Relaxed structures: CrNi3

In CrNi3, every Ni atom was replaced by Fe or Co. Each began in the structure of CrNi3, and the atoms and the lattice relaxed within its symmetry.

CrNi3 (Pmmm), spin-polarized, relaxed in r2SCAN (VASP) (doubtful):
{"group": "Pmmm", "cell": {"a": 2.565, "b": 3.438, "c": 5.011}, "sites": [["Cr", "1a", 0, 0, 0], ["Ni", "1c", 0, 0, 0.5], ["Ni", "2t", 0.5, 0.5, 0.2559]]}

CrNi3 (Pmmm), spin-polarized, relaxed in TM (VASP) (doubtful):
{"group": "Pmmm", "cell": {"a": 2.44, "b": 3.526, "c": 4.899}, "sites": [["Cr", "1a", 0, 0, 0], ["Ni", "1c", 0, 0, 0.5], ["Ni", "2t", 0.5, 0.5, 0.2498]]}

CrCo3 (Pmmm), spin-polarized, relaxed in r2SCAN (VASP) (doubtful):
{"group": "Pmmm", "cell": {"a": 2.451, "b": 3.575, "c": 4.976}, "sites": [["Co", "1c", 0, 0, 0.5], ["Co", "2t", 0.5, 0.5, 0.2549], ["Cr", "1a", 0, 0, 0]]}

CrCo3 (Pmmm), spin-polarized, relaxed in TM (VASP) (doubtful):
{"group": "Pmmm", "cell": {"a": 2.452, "b": 3.454, "c": 4.92}, "sites": [["Co", "1c", 0, 0, 0.5], ["Co", "2t", 0.5, 0.5, 0.2522], ["Cr", "1a", 0, 0, 0]]}
